Relaxed structures: Si2GeSn

In Si2GeSn, one Si atom in 16 was replaced by B, Co or In. All runs used one cell of 32 atoms, in which the atoms and the lattice relaxed.

Si2GeSn (Fmm2), relaxed in r2SCAN+rVV10 (our DFT code):
{"group": "Fmm2", "cell": {"a": 4.026, "b": 9.695, "c": 10.329}, "sites": [["Ge", "4a", 0, 0, 0.8356], ["Si", "8c", 0, 0.1844, 0.9931], ["Sn", "4a", 0, 0, 0.1782]]}

Si2GeSn (Fmm2), relaxed in HSE06 (our DFT code):
{"group": "Fmm2", "cell": {"a": 4.052, "b": 9.707, "c": 10.336}, "sites": [["Ge", "4a", 0, 0, 0.8348], ["Si", "8c", 0, 0.1846, 0.9933], ["Sn", "4a", 0, 0, 0.1785]]}

Si2GeSn (Fmm2), relaxed in LDA (CP2K):
{"group": "Fmm2", "cell": {"a": 3.985, "b": 9.545, "c": 10.25}, "sites": [["Ge", "4a", 0, 0, 0.834], ["Si", "8c", 0, 0.1837, 0.9937], ["Sn", "4a", 0, 0, 0.1787]]}

B substituting for Si in Si2GeSn (Fmm2), 1 in 16, relaxed in r2SCAN (our DFT code):
32
Lattice="0 -9.5772 0.005 0 -0.0054 10.2883 -8.0212 -4.7859 -5.1417" pbc="T T T"
Sn -5.999 -9.545 -3.28
Ge -3.983 -9.464 -1.659
Ge -6.022 -4.805 -1.711
Si -5.995 -12.587 -0.085
Si -8.017 -11.362 -0.087
Si -3.994 -11.315 -0.089
B -2.005 -6.559 -0.062
Si -2.005 -3.046 -0.093
Si -8.003 -7.842 -0.05
Si -3.776 -7.638 -0.037
Si -0.235 -7.638 -0.037
Si -5.956 -6.574 -0.045
Sn -2.005 -4.97 1.707
Sn -3.99 -9.514 1.818
Sn -0.02 -9.514 1.818
Sn -6.032 -4.76 1.862
Ge -6.01 -9.596 3.435
Ge -3.97 -4.807 3.411
Ge -0.04 -4.807 3.411
Ge -2.005 -9.625 3.452
Si -6.076 -11.366 5.102
Si -6.037 -7.802 5.057
Si -2.005 -7.828 5.055
Si -4.015 -6.576 5.055
Si -4.029 -3.056 5.092
Si -2.005 -1.805 5.094
Sn -2.005 -9.578 6.987
Sn -3.964 -4.85 7.02
Sn -0.047 -4.85 7.02
Ge -0.028 -9.469 8.629
Ge -2.005 -5.009 8.731
Si -0.017 -1.743 10.195

B substituting for Si in Si2GeSn (Fmm2), 1 in 16, relaxed in PBEsol (our DFT code):
32
Lattice="0 -9.5431 0.0068 0 -0.0073 10.2769 -7.9946 -4.7679 -5.135" pbc="T T T"
Sn -5.977 -9.521 -3.276
Ge -3.969 -9.423 -1.652
Ge -6.002 -4.783 -1.709
Si -5.969 -12.546 -0.072
Si -7.99 -11.329 -0.076
Si -3.981 -11.266 -0.079
Si -7.974 -7.824 -0.057
B -1.999 -6.521 -0.063
Si -1.999 -3.029 -0.081
Si -3.755 -7.596 -0.041
Si -0.243 -7.596 -0.041
Si -5.936 -6.553 -0.049
Sn -1.999 -4.962 1.699
Sn -3.977 -9.46 1.81
Sn -0.021 -9.46 1.81
Sn -6.015 -4.753 1.859
Ge -5.99 -9.558 3.432
Ge -3.955 -4.808 3.405
Ge -0.043 -4.808 3.405
Ge -1.999 -9.591 3.45
Si -6.055 -11.329 5.093
Si -6.023 -7.778 5.063
Si -1.999 -7.81 5.062
Si -4.002 -6.561 5.059
Si -4.018 -3.056 5.078
Si -1.999 -1.807 5.082
Sn -1.999 -9.562 6.979
Sn -3.946 -4.831 7.009
Sn -0.051 -4.831 7.009
Ge -0.028 -9.431 8.625
Ge -1.999 -4.988 8.73
Si -0.016 -1.73 10.191

B substituting for Si in Si2GeSn (Fmm2), 1 in 16, relaxed in r2SCAN+rVV10 (our DFT code):
32
Lattice="0 -9.5396 0.0053 0 -0.0056 10.2619 -7.9985 -4.767 -5.1283" pbc="T T T"
Sn -5.982 -9.495 -3.271
Ge -3.972 -9.412 -1.655
Ge -6.005 -4.799 -1.707
Si -5.977 -12.538 -0.096
Si -7.994 -11.319 -0.099
Si -3.983 -11.269 -0.101
B -2 -6.531 -0.05
Si -2 -3.031 -0.104
Si -7.98 -7.813 -0.038
Si -3.764 -7.605 -0.025
Si -0.235 -7.605 -0.025
Si -5.939 -6.551 -0.032
Sn -2 -4.939 1.703
Sn -3.98 -9.487 1.813
Sn -0.02 -9.487 1.813
Sn -6.016 -4.728 1.858
Ge -5.993 -9.572 3.426
Ge -2 -9.603 3.442
Ge -3.959 -4.778 3.401
Ge -0.041 -4.778 3.401
Si -6.021 -7.771 5.032
Si -2 -7.799 5.029
Si -4.004 -6.552 5.029
Si -6.059 -11.324 5.102
Si -4.018 -3.046 5.091
Si -2 -1.801 5.094
Sn -2 -9.529 6.97
Sn -3.952 -4.845 7.003
Sn -0.048 -4.845 7.003
Ge -0.027 -9.417 8.607
Ge -2 -4.999 8.71
Si -0.016 -1.735 10.156

B substituting for Si in Si2GeSn (Fmm2), 1 in 16, relaxed in HSE06 (our DFT code):
32
Lattice="0 -9.5937 0.0042 0 -0.0046 10.3192 -7.991 -4.7946 -5.1575" pbc="T T T"
Sn -5.976 -9.572 -3.302
Ge -3.967 -9.485 -1.659
Ge -6.001 -4.808 -1.71
Si -5.97 -12.616 -0.076
Si -7.987 -11.379 -0.079
Si -3.979 -11.327 -0.081
Si -7.974 -7.864 -0.056
B -1.998 -6.555 -0.065
Si -1.998 -3.054 -0.082
Si -3.759 -7.653 -0.043
Si -0.237 -7.653 -0.043
Si -5.936 -6.582 -0.05
Sn -1.998 -4.984 1.698
Sn -3.973 -9.519 1.809
Sn -0.022 -9.519 1.809
Sn -6.01 -4.778 1.856
Ge -3.954 -4.825 3.426
Ge -0.041 -4.825 3.426
Ge -5.986 -9.607 3.452
Ge -1.998 -9.636 3.469
Si -6.051 -11.381 5.112
Si -6.016 -7.821 5.082
Si -1.998 -7.849 5.081
Si -4 -6.584 5.078
Si -4.013 -3.07 5.102
Si -1.998 -1.802 5.105
Sn -1.998 -9.606 6.997
Sn -3.947 -4.85 7.028
Sn -0.048 -4.85 7.028
Ge -0.029 -9.489 8.661
Ge -1.998 -5.009 8.767
Si -0.017 -1.738 10.234

B substituting for Si in Si2GeSn (Fmm2), 1 in 16, relaxed in LDA (CP2K):
32
Lattice="0 -9.4312 0.0048 0 -0.0051 10.1263 -7.9295 -4.713 -5.0608" pbc="T T T"
Sn -5.931 -9.389 -3.223
Ge -5.953 -4.746 -1.7
Ge -3.938 -9.299 -1.648
Si -5.922 -12.4 -0.091
Si -7.924 -11.191 -0.093
Si -3.948 -11.133 -0.096
Si -1.982 -2.999 -0.1
Si -7.911 -7.73 -0.032
Si -3.726 -7.514 -0.021
Si -0.239 -7.514 -0.021
Si -5.887 -6.477 -0.028
B -1.982 -6.444 -0.043
Sn -1.982 -4.882 1.686
Sn -3.944 -9.375 1.794
Sn -0.02 -9.375 1.794
Sn -5.963 -4.676 1.838
Ge -3.926 -4.727 3.343
Ge -0.039 -4.727 3.343
Ge -5.941 -9.464 3.366
Ge -1.982 -9.494 3.381
Si -6.007 -11.195 5.038
Si -5.973 -7.687 4.969
Si -1.982 -7.714 4.966
Si -3.97 -6.478 4.968
Si -3.983 -3.017 5.029
Si -1.982 -1.779 5.03
Sn -1.982 -9.42 6.883
Sn -3.918 -4.795 6.916
Sn -0.046 -4.795 6.916
Ge -0.027 -9.305 8.479
Ge -1.982 -4.948 8.584
Si -0.017 -1.707 10.025

Co substituting for Si in Si2GeSn (Fmm2), 1 in 16, relaxed in r2SCAN (our DFT code):
32
Lattice="0 -9.555 0.0122 0 -0.0133 10.2828 -8.1422 -4.7709 -5.1353" pbc="T T T"
Sn -6.081 -9.536 -3.272
Ge -6.111 -4.786 -1.698
Ge -4.057 -9.436 -1.636
Si -6.079 -12.548 -0.059
Si -8.128 -11.334 -0.072
Si -4.044 -11.3 -0.062
Co -2.036 -6.756 -0.08
Si -2.036 -3.055 -0.078
Si -4.098 -7.585 -0.034
Si -6.211 -6.551 -0.05
Sn -2.036 -5.021 1.694
Sn -4.068 -9.464 1.825
Sn -0.003 -9.464 1.825
Sn -6.133 -4.765 1.863
Ge -6.102 -9.57 3.45
Ge -2.036 -9.551 3.438
Ge -4.031 -4.814 3.396
Ge -0.041 -4.814 3.396
Si -8.115 -12.369 5.114
Si -6.002 -11.335 5.098
Si -6.134 -7.777 5.077
Si -2.036 -7.78 5.073
Si -4.086 -6.563 5.064
Si -4.002 -3.057 5.067
Si -0.069 -3.057 5.067
Si -2.036 -1.756 5.079
Sn -2.036 -9.524 7.015
Sn -4.03 -4.826 7.019
Sn -0.041 -4.826 7.019
Ge -0.014 -9.449 8.646
Ge -2.036 -5.028 8.728
Si -0.027 -1.758 10.209

Co substituting for Si in Si2GeSn (Fmm2), 1 in 16, relaxed in PBEsol (our DFT code):
32
Lattice="0 -9.5127 0.016 0 -0.0173 10.2743 -8.1183 -4.7477 -5.1292" pbc="T T T"
Sn -6.056 -9.502 -3.266
Ge -6.092 -4.759 -1.695
Ge -4.041 -9.388 -1.621
Si -8.099 -11.286 -0.058
Co -2.03 -6.742 -0.087
Si -6.204 -6.525 -0.054
Si -2.03 -3.043 -0.066
Si -6.054 -12.493 -0.042
Si -4.028 -11.247 -0.046
Si -4.08 -7.527 -0.035
Sn -2.03 -5.031 1.68
Sn -4.057 -9.4 1.819
Sn -0.002 -9.4 1.819
Sn -6.121 -4.755 1.863
Ge -2.03 -9.497 3.434
Ge -4.015 -4.811 3.385
Ge -0.044 -4.811 3.385
Ge -6.086 -9.524 3.45
Si -8.098 -12.292 5.11
Si -5.974 -11.29 5.091
Si -6.123 -7.745 5.087
Si -2.03 -7.743 5.082
Si -4.079 -6.538 5.071
Si -3.981 -3.055 5.054
Si -0.078 -3.055 5.054
Si -2.03 -1.742 5.068
Sn -2.03 -9.485 7.014
Sn -4.011 -4.802 7.016
Sn -0.048 -4.802 7.016
Ge -0.018 -9.406 8.653
Ge -2.03 -5.027 8.736
Si -0.032 -1.751 10.212

Co substituting for Si in Si2GeSn (Fmm2), 1 in 16, relaxed in r2SCAN+rVV10 (our DFT code):
32
Lattice="0 -9.5129 0.0119 0 -0.013 10.2533 -8.124 -4.75 -5.1207" pbc="T T T"
Sn -6.066 -9.49 -3.26
Ge -6.098 -4.768 -1.696
Ge -4.048 -9.387 -1.631
Si -6.064 -12.491 -0.062
Si -8.108 -11.285 -0.075
Si -4.033 -11.25 -0.065
Co -2.031 -6.735 -0.077
Si -2.031 -3.042 -0.081
Si -4.092 -7.544 -0.03
Si -6.203 -6.523 -0.046
Sn -2.031 -5.003 1.688
Sn -4.058 -9.422 1.819
Sn -0.004 -9.422 1.819
Sn -6.12 -4.74 1.86
Ge -6.088 -9.531 3.437
Ge -2.031 -9.511 3.426
Ge -4.02 -4.791 3.381
Ge -0.042 -4.791 3.381
Si -4.078 -6.535 5.046
Si -8.094 -12.307 5.102
Si -5.983 -11.286 5.086
Si -6.123 -7.741 5.059
Si -2.031 -7.743 5.056
Si -3.99 -3.045 5.055
Si -0.072 -3.045 5.055
Si -2.031 -1.747 5.069
Sn -2.031 -9.476 6.998
Sn -4.02 -4.809 7.002
Sn -0.042 -4.809 7.002
Ge -0.014 -9.4 8.622
Ge -2.031 -5.016 8.704
Si -0.029 -1.75 10.176

Co substituting for Si in Si2GeSn (Fmm2), 1 in 16, relaxed in HSE06 (our DFT code):
32
Lattice="0 -9.5214 0.0109 0 -0.0118 10.324 -8.1309 -4.7548 -5.1566" pbc="T T T"
Sn -6.072 -9.489 -3.291
Ge -6.107 -4.756 -1.709
Ge -4.053 -9.398 -1.643
Si -6.065 -12.503 -0.057
Si -8.114 -11.293 -0.07
Si -4.032 -11.249 -0.06
Co -2.033 -6.773 -0.078
Si -2.033 -3.06 -0.073
Si -4.129 -7.546 -0.037
Si -6.234 -6.512 -0.048
Sn -2.033 -5.013 1.691
Sn -4.059 -9.424 1.821
Sn -0.006 -9.424 1.821
Sn -6.124 -4.735 1.865
Ge -4.024 -4.809 3.406
Ge -0.041 -4.809 3.406
Ge -6.089 -9.522 3.458
Ge -2.033 -9.512 3.452
Si -8.067 -12.313 5.131
Si -5.962 -11.279 5.119
Si -2.033 -7.756 5.096
Si -6.132 -7.748 5.099
Si -4.083 -6.538 5.087
Si -3.987 -3.06 5.091
Si -0.079 -3.06 5.091
Si -2.033 -1.746 5.102
Sn -2.033 -9.485 7.036
Sn -4.024 -4.822 7.045
Sn -0.042 -4.822 7.045
Ge -0.013 -9.41 8.681
Ge -2.033 -5.024 8.77
Si -0.034 -1.74 10.254

Co substituting for Si in Si2GeSn (Fmm2), 1 in 16, relaxed in LDA (CP2K):
32
Lattice="0 -9.4074 0.0109 0 -0.0119 10.1303 -8.0455 -4.6978 -5.0597" pbc="T T T"
Sn -6.009 -9.401 -3.221
Ge -6.04 -4.709 -1.685
Ge -4.009 -9.293 -1.627
Si -8.028 -11.159 -0.059
Si -3.994 -11.12 -0.051
Co -2.011 -6.637 -0.082
Si -6.13 -6.455 -0.053
Si -2.011 -3.01 -0.066
Si -6.002 -12.358 -0.048
Si -4.03 -7.463 -0.039
Sn -2.011 -4.951 1.678
Sn -4.019 -9.306 1.8
Sn -0.003 -9.306 1.8
Sn -6.06 -4.703 1.838
Ge -3.985 -4.749 3.331
Ge -0.038 -4.749 3.331
Ge -6.029 -9.418 3.385
Ge -2.011 -9.394 3.371
Si -8.038 -12.172 5.031
Si -5.938 -11.165 5.018
Si -6.066 -7.66 5.012
Si -2.011 -7.66 5.009
Si -4.04 -6.461 5.001
Si -3.954 -3.013 4.989
Si -0.069 -3.013 4.989
Si -2.011 -1.722 5.002
Sn -2.011 -9.382 6.917
Sn -3.985 -4.745 6.92
Sn -0.038 -4.745 6.92
Ge -0.014 -9.305 8.503
Ge -2.011 -4.951 8.584
Si -0.029 -1.724 10.069

In substituting for Si in Si2GeSn (Fmm2), 1 in 16, relaxed in r2SCAN (our DFT code):
32
Lattice="0 -9.7136 -0.014 0 0.0151 10.3262 -8.1883 -4.8643 -5.1701" pbc="T T T"
Sn -8.154 -14.449 -3.332
Sn -6.174 -9.905 -3.339
Ge -4.139 -9.944 -1.736
Ge -6.132 -4.709 -1.695
Si -4.275 -8.033 -0.258
In -2.047 -6.758 -0.312
Si -6.176 -6.656 -0.239
Si -6.162 -12.776 0.078
Si -8.187 -11.468 0.082
Si -4.094 -11.549 0.081
Si -2.047 -3.087 0.102
Si -0.001 -1.836 0.095
Sn -4.128 -9.585 1.838
Sn -8.178 -9.483 1.824
Sn -6.109 -5.04 1.831
Sn -2.047 -5.025 1.899
Ge -2.047 -9.518 3.427
Ge -8.143 -5.08 3.434
Ge -6.15 -9.558 3.461
Ge -4.09 -4.939 3.482
Ge -0.004 -4.939 3.482
Si -8.007 -12.882 4.898
Si -6.106 -11.505 4.917
Si -4.077 -2.995 4.931
Si -0.017 -2.995 4.931
Si -2.047 -1.741 4.935
Si -6.12 -7.912 5.248
Si -2.047 -7.878 5.241
Si -4.095 -6.603 5.252
Sn -2.047 -9.848 7.016
Sn -4.104 -4.619 6.994
Ge -2.047 -4.556 8.536

In substituting for Si in Si2GeSn (Fmm2), 1 in 16, relaxed in PBEsol (our DFT code):
32
Lattice="0 -9.4951 -0.0333 0 0.0356 10.0426 -8.2028 -4.7654 -5.038" pbc="T T T"
Si -8.201 -6.553 -4.631
Sn -8.183 -13.8 -3.293
Sn -6.188 -10 -3.273
Ge -4.155 -10.005 -1.677
Ge -6.16 -4.329 -1.637
In -2.051 -6.559 -0.791
Si -4.274 -7.846 -0.583
Si -6.203 -6.499 -0.535
Si -6.175 -12.491 0.357
Si -4.103 -11.283 0.374
Si -2.051 -3.037 0.426
Sn -4.121 -9.034 1.745
Sn -8.18 -8.974 1.752
Sn -2.051 -5.318 1.776
Sn -6.117 -5.235 1.765
Ge -2.051 -9.011 3.335
Ge -6.144 -9.059 3.368
Ge -8.149 -5.24 3.361
Ge -4.075 -5.097 3.38
Ge -0.026 -5.097 3.38
Si -8.03 -12.576 4.421
Si -6.101 -11.229 4.47
Si -4.074 -2.941 4.49
Si -0.027 -2.941 4.49
Si -2.051 -1.686 4.526
Si -6.129 -7.725 5.394
Si -2.051 -7.708 5.403
Si -4.097 -6.446 5.394
Si -0.005 -6.446 5.394
Sn -2.051 -9.949 6.822
Sn -4.124 -4.209 6.79
Ge -2.051 -4.041 8.305

In substituting for Si in Si2GeSn (Fmm2), 1 in 16, relaxed in r2SCAN+rVV10 (our DFT code):
32
Lattice="0 -9.6277 -0.0222 0 0.0239 10.1503 -8.1795 -4.8258 -5.0863" pbc="T T T"
Si -8.177 -6.639 -4.819
Sn -8.152 -14.134 -3.302
Sn -6.171 -9.998 -3.294
Ge -4.14 -10.021 -1.704
Ge -6.134 -4.512 -1.661
In -2.045 -6.678 -0.555
Si -4.265 -7.96 -0.448
Si -6.175 -6.596 -0.41
Si -6.154 -12.665 0.238
Si -4.093 -11.441 0.245
Si -2.045 -3.051 0.286
Sn -4.117 -9.308 1.784
Sn -8.168 -9.239 1.789
Sn -6.098 -5.173 1.792
Sn -2.045 -5.179 1.841
Ge -6.135 -9.314 3.403
Ge -2.045 -9.274 3.368
Ge -8.13 -5.195 3.382
Ge -4.079 -5.049 3.429
Ge -0.011 -5.049 3.429
Si -8.004 -12.762 4.616
Si -6.094 -11.398 4.654
Si -4.067 -2.975 4.679
Si -0.023 -2.975 4.679
Si -2.045 -1.719 4.688
Si -6.115 -7.839 5.324
Si -2.045 -7.812 5.318
Si -4.089 -6.547 5.329
Si -0.001 -6.547 5.329
Sn -2.045 -9.936 6.892
Sn -4.101 -4.413 6.876
Ge -2.045 -4.299 8.407

In substituting for Si in Si2GeSn (Fmm2), 1 in 16, relaxed in LDA (CP2K):
32
Lattice="0 -9.4473 -0.0258 0 0.0277 9.962 -8.1091 -4.7375 -4.9939" pbc="T T T"
Si -8.106 -6.513 -4.645
Sn -8.087 -13.787 -3.245
Sn -6.112 -9.891 -3.232
Ge -4.104 -9.906 -1.674
Ge -6.087 -4.353 -1.638
In -2.027 -6.524 -0.68
Si -4.222 -7.808 -0.511
Si -6.126 -6.465 -0.472
Si -6.104 -12.432 0.31
Si -4.058 -11.223 0.323
Si -2.027 -3.014 0.365
Sn -4.077 -9.049 1.749
Sn -8.091 -8.985 1.752
Sn -6.051 -5.154 1.761
Sn -2.027 -5.203 1.788
Ge -6.077 -9.063 3.33
Ge -2.027 -9.022 3.299
Ge -8.06 -5.169 3.32
Ge -4.036 -5.032 3.344
Ge -0.018 -5.032 3.344
Si -7.942 -12.518 4.457
Si -6.038 -11.175 4.496
Si -4.033 -2.931 4.515
Si -0.021 -2.931 4.515
Si -2.027 -1.685 4.541
Si -6.059 -7.694 5.304
Si -2.027 -7.676 5.309
Si -4.05 -6.417 5.305
Si -0.005 -6.417 5.305
Sn -4.072 -4.247 6.746
Sn -2.027 -9.845 6.774
Ge -2.027 -4.094 8.227
